Relaxed structures: Sn5S9Se

In Sn5S9Se, one Sn atom in 15 (site 5 of 5) was replaced by Ge or In. All runs used one cell of 45 atoms, in which the atoms and the lattice relaxed.

Sn5S9Se (P3m1), relaxed in r2SCAN+D3(BJ):
{"group": "P3m1", "cell": {"a": 3.676, "c": 29.905}, "sites": [["S", "1b", "1/3", "2/3", 0.151], ["S", "1b", "1/3", "2/3", 0.3494], ["S", "1b", "1/3", "2/3", 0.5474], ["S", "1b", "1/3", "2/3", 0.7542], ["S", "1b", "1/3", "2/3", 0.9526], ["S", "1c", "2/3", "1/3", 0.05], ["S", "1c", "2/3", "1/3", 0.2484], ["S", "1c", "2/3", "1/3", 0.4468], ["S", "1c", "2/3", "1/3", 0.8516], ["Se", "1c", "2/3", "1/3", 0.6503], ["Sn", "1a", 0, 0, 0.0013], ["Sn", "1a", 0, 0, 0.1997], ["Sn", "1a", 0, 0, 0.3981], ["Sn", "1a", 0, 0, 0.5963], ["Sn", "1a", 0, 0, 0.8029]]}

Sn5S9Se (P3m1), relaxed in rVV10:
{"group": "P3m1", "cell": {"a": 3.761, "c": 29.28}, "sites": [["S", "1b", "1/3", "2/3", 0.0492], ["S", "1b", "1/3", "2/3", 0.2474], ["S", "1b", "1/3", "2/3", 0.4551], ["S", "1b", "1/3", "2/3", 0.6528], ["S", "1b", "1/3", "2/3", 0.851], ["S", "1c", "2/3", "1/3", 0.146], ["S", "1c", "2/3", "1/3", 0.5515], ["S", "1c", "2/3", "1/3", 0.7497], ["S", "1c", "2/3", "1/3", 0.9479], ["Se", "1c", "2/3", "1/3", 0.3477], ["Sn", "1a", 0, 0, 0.1966], ["Sn", "1a", 0, 0, 0.4042], ["Sn", "1a", 0, 0, 0.6021], ["Sn", "1a", 0, 0, 0.8003], ["Sn", "1a", 0, 0, 0.9985]]}

Sn5S9Se (P3m1), relaxed in HSE06+D3(BJ):
{"group": "P3m1", "cell": {"a": 3.639, "c": 28.835}, "sites": [["S", "1b", "1/3", "2/3", 0.1496], ["S", "1b", "1/3", "2/3", 0.348], ["S", "1b", "1/3", "2/3", 0.546], ["S", "1b", "1/3", "2/3", 0.7526], ["S", "1b", "1/3", "2/3", 0.9511], ["S", "1c", "2/3", "1/3", 0.0514], ["S", "1c", "2/3", "1/3", 0.2498], ["S", "1c", "2/3", "1/3", 0.4483], ["S", "1c", "2/3", "1/3", 0.8529], ["Se", "1c", "2/3", "1/3", 0.652], ["Sn", "1a", 0, 0, 0.0013], ["Sn", "1a", 0, 0, 0.1997], ["Sn", "1a", 0, 0, 0.3982], ["Sn", "1a", 0, 0, 0.5963], ["Sn", "1a", 0, 0, 0.8028]]}

Ge substituting for Sn (site 5 of 5) in Sn5S9Se (P3m1), 1 in 15, relaxed in r2SCAN+D3(BJ):
{"group": "P31m", "cell": {"a": 6.338, "c": 29.89}, "sites": [["Ge", "1a", 0, 0, 0.8029], ["S", "3c", 0, 0.3168, 0.85], ["S", "3c", 0, 0.3327, 0.0492], ["S", "3c", 0, 0.3333, 0.2483], ["S", "3c", 0, 0.3334, 0.4473], ["S", "3c", 0, 0.6657, 0.9513], ["S", "3c", 0, 0.6666, 0.1505], ["S", "3c", 0, 0.6667, 0.3495], ["S", "3c", 0, 0.6672, 0.5482], ["S", "3c", 0, 0.6831, 0.7558], ["Se", "3c", 0, 0.3341, 0.6516], ["Sn", "1a", 0, 0, 0], ["Sn", "1a", 0, 0, 0.1994], ["Sn", "1a", 0, 0, 0.3984], ["Sn", "1a", 0, 0, 0.5975], ["Sn", "2b", "1/3", "2/3", 0.0004], ["Sn", "2b", "1/3", "2/3", 0.1994], ["Sn", "2b", "1/3", "2/3", 0.3984], ["Sn", "2b", "1/3", "2/3", 0.5973], ["Sn", "2b", "1/3", "2/3", 0.8029]]}

Ge substituting for Sn (site 5 of 5) in Sn5S9Se (P3m1), 1 in 15, relaxed in rVV10:
{"group": "P31m", "cell": {"a": 6.486, "c": 29.284}, "sites": [["Ge", "1a", 0, 0, 0.8033], ["S", "3c", 0, 0.3177, 0.8524], ["S", "3c", 0, 0.3323, 0.051], ["S", "3c", 0, 0.3333, 0.25], ["S", "3c", 0, 0.3334, 0.4491], ["S", "3c", 0, 0.6651, 0.9493], ["S", "3c", 0, 0.6665, 0.1484], ["S", "3c", 0, 0.6667, 0.3474], ["S", "3c", 0, 0.6677, 0.5461], ["S", "3c", 0, 0.6822, 0.7541], ["Se", "3c", 0, 0.3349, 0.6539], ["Sn", "1a", 0, 0, 0.1992], ["Sn", "1a", 0, 0, 0.3983], ["Sn", "1a", 0, 0, 0.5976], ["Sn", "1a", 0, 0, 0.9998], ["Sn", "2b", "1/3", "2/3", 0.0004], ["Sn", "2b", "1/3", "2/3", 0.1992], ["Sn", "2b", "1/3", "2/3", 0.3983], ["Sn", "2b", "1/3", "2/3", 0.5971], ["Sn", "2b", "1/3", "2/3", 0.8033]]}

Ge substituting for Sn (site 5 of 5) in Sn5S9Se (P3m1), 1 in 15, relaxed in HSE06+D3(BJ):
{"group": "P31m", "cell": {"a": 6.275, "c": 28.832}, "sites": [["Ge", "1a", 0, 0, 0.8028], ["S", "3c", 0, 0.3164, 0.8512], ["S", "3c", 0, 0.3324, 0.0503], ["S", "3c", 0, 0.3333, 0.2495], ["S", "3c", 0, 0.3334, 0.4489], ["S", "3c", 0, 0.6653, 0.9496], ["S", "3c", 0, 0.6666, 0.1488], ["S", "3c", 0, 0.6667, 0.3482], ["S", "3c", 0, 0.6677, 0.5471], ["S", "3c", 0, 0.6834, 0.7544], ["Se", "3c", 0, 0.3349, 0.6536], ["Sn", "1a", 0, 0, 0.1992], ["Sn", "1a", 0, 0, 0.3986], ["Sn", "1a", 0, 0, 0.5981], ["Sn", "1a", 0, 0, 0.9996], ["Sn", "2b", "1/3", "2/3", 0.0002], ["Sn", "2b", "1/3", "2/3", 0.1992], ["Sn", "2b", "1/3", "2/3", 0.3986], ["Sn", "2b", "1/3", "2/3", 0.5974], ["Sn", "2b", "1/3", "2/3", 0.8029]]}

In substituting for Sn (site 5 of 5) in Sn5S9Se (P3m1), 1 in 15, relaxed in r2SCAN+D3(BJ) (doubtful):
{"group": "P31m", "cell": {"a": 6.363, "c": 29.846}, "sites": [["In", "1a", 0, 0, 0.8025], ["S", "3c", 0, 0.3333, 0.4473], ["S", "3c", 0, 0.3333, 0.2483], ["S", "3c", 0, 0.3337, 0.0494], ["S", "3c", 0, 0.3401, 0.8515], ["S", "3c", 0, 0.6597, 0.7528], ["S", "3c", 0, 0.666, 0.5483], ["S", "3c", 0, 0.6666, 0.3497], ["S", "3c", 0, 0.6667, 0.1506], ["S", "3c", 0, 0.6672, 0.9518], ["Se", "3c", 0, 0.3324, 0.6522], ["Sn", "1a", 0, 0, 0.0007], ["Sn", "1a", 0, 0, 0.1994], ["Sn", "1a", 0, 0, 0.3984], ["Sn", "1a", 0, 0, 0.5971], ["Sn", "2b", "1/3", "2/3", 0.0004], ["Sn", "2b", "1/3", "2/3", 0.1994], ["Sn", "2b", "1/3", "2/3", 0.3984], ["Sn", "2b", "1/3", "2/3", 0.5975], ["Sn", "2b", "1/3", "2/3", 0.8025]]}

In substituting for Sn (site 5 of 5) in Sn5S9Se (P3m1), 1 in 15, relaxed in rVV10:
{"group": "P31m", "cell": {"a": 6.544, "c": 28.658}, "sites": [["In", "1a", 0, 0, 0.8027], ["S", "3c", 0, 0.3333, 0.4511], ["S", "3c", 0, 0.3334, 0.2501], ["S", "3c", 0, 0.334, 0.0495], ["S", "3c", 0, 0.3398, 0.8534], ["S", "3c", 0, 0.661, 0.7507], ["S", "3c", 0, 0.6659, 0.5479], ["S", "3c", 0, 0.6666, 0.348], ["S", "3c", 0, 0.6667, 0.147], ["S", "3c", 0, 0.6675, 0.9464], ["Se", "3c", 0, 0.3324, 0.6575], ["Sn", "1a", 0, 0, 0.1985], ["Sn", "1a", 0, 0, 0.3995], ["Sn", "1a", 0, 0, 0.5997], ["Sn", "1a", 0, 0, 0.998], ["Sn", "2b", "1/3", "2/3", 0.1985], ["Sn", "2b", "1/3", "2/3", 0.3996], ["Sn", "2b", "1/3", "2/3", 0.6001], ["Sn", "2b", "1/3", "2/3", 0.8023], ["Sn", "2b", "1/3", "2/3", 0.9977]]}

In substituting for Sn (site 5 of 5) in Sn5S9Se (P3m1), 1 in 15, relaxed in HSE06+D3(BJ):
{"group": "P31m", "cell": {"a": 6.298, "c": 28.666}, "sites": [["In", "1a", 0, 0, 0.802], ["S", "3c", 0, 0.3332, 0.4496], ["S", "3c", 0, 0.3334, 0.2498], ["S", "3c", 0, 0.3341, 0.0504], ["S", "3c", 0, 0.3406, 0.8525], ["S", "3c", 0, 0.6594, 0.75], ["S", "3c", 0, 0.6654, 0.5475], ["S", "3c", 0, 0.6666, 0.3487], ["S", "3c", 0, 0.6667, 0.1488], ["S", "3c", 0, 0.6678, 0.9494], ["Se", "3c", 0, 0.3315, 0.6552], ["Sn", "1a", 0, 0, 0], ["Sn", "1a", 0, 0, 0.1992], ["Sn", "1a", 0, 0, 0.399], ["Sn", "1a", 0, 0, 0.5976], ["Sn", "2b", "1/3", "2/3", 0.1992], ["Sn", "2b", "1/3", "2/3", 0.399], ["Sn", "2b", "1/3", "2/3", 0.5985], ["Sn", "2b", "1/3", "2/3", 0.8019], ["Sn", "2b", "1/3", "2/3", 0.9996]]}
